Trigonal NaPCrO4 from first principles

The starting structure is that of NaNiAsO4 (R-3), with Ni replaced by Cr, and As replaced by P.

VASP relaxed the atoms and the lattice in PBE+U, with PBE PAW potentials (O, Na_pv, P, Cr_pv), a 520 eV cutoff, Gaussian smearing of 0.05 eV, U = 3.7 eV on Cr d and 5×5×5 k-points along the computed cell's own vectors. r2SCAN was run once at that geometry, with no U, from the same starting spins. Its potential for Cr has the 3p shell in the core. The spins are collinear and spin–orbit coupling is left out, so no moment has an orbital part. An atom's moment is the part within a sphere round it, so the atoms' moments needn't add up to the cell's. In a test, such moments on V to Ni lay typically 0.2 to 0.4 μB from measured ordered moments. In a test, a search of spin orders like the one below ended with antiparallel spins for three in four known antiferromagnets, and with parallel ones for seven in eight ferromagnets.

Computing times, on virtual CPUs of a shared Intel Xeon server
Method | k-points | Work | Runs | Total CPU time
PBE+U (VASP) | 5×5×5 | 1 cell of 14 atoms, relaxed | 6 | 97 min
r2SCAN (VASP) | 5×5×5 | 1 cell of 14 atoms, fixed geometry | 1 | 12 min
A total includes any relaxation, mostly from another method's geometry, and further runs for band edges, spin states, other properties or references, whose cells and meshes can differ.

A machine-learned potential finds that the relaxed structure, once disturbed, distorts and gains about 40 meV per atom or more. The PBE+U formation energy is against the pure elements, each relaxed by the same method but with no U on Cr. It includes the fitted corrections of Wang et al. (2021) that the Materials Project uses: −0.687 eV for each O and −1.999 eV for each Cr. In a test on known compounds, such values lay typically 0.05 eV per atom from measured enthalpies, and over 0.18 in one case of ten. It doesn't show whether the crystal is stable against other compounds.

The crystal is trigonal, R-3 (No. 148, hexagonal axes), with a = 5.012 Å, c = 26.149 Å. These and the sites are of the conventional cell, and the computed one has 14 atoms.

Element | Site | Position | Spin moment in PBE+U (μB) | Spin moment in r2SCAN (μB)
O | 6c | 0, 0, 0.1273 | 0.00 | 0.00
O | 18f | 0.3041, 0.0168, 0.0487 | −0.02 | 0.01
Na | 6c | 0, 0, 0.2127 | 0.00 | 0.00
P | 6c | 0, 0, 0.0692 | 0.02 | 0.02
Cr | 6c | 0, 0, 0.3397 | 3.79 | 3.76

Net spin moment of the 14-atom cell: PBE+U gives 8.00 μB, r2SCAN gives 8.00 μB
Formation energy: PBE+U gives −2.384 eV/atom
Volume: PBE+U gives 13.55 Å³ per atom

In PBE+U the state given has parallel spins, and a gap at the computed k-points. Its spins started with sizes of 4 μB on Cr. The crystal was first relaxed from a start with parallel spins, and two other patterns of signs were then tried at that geometry. The first state is the one given. The nearest other had antiparallel spins that cancel, and lay within 1 meV per atom of Cr of it, above or below. So small a difference leaves the true order open. The relaxation kept the symmetry of the atoms and their starting spins. Any distortions of under 0.02 Å were then averaged out.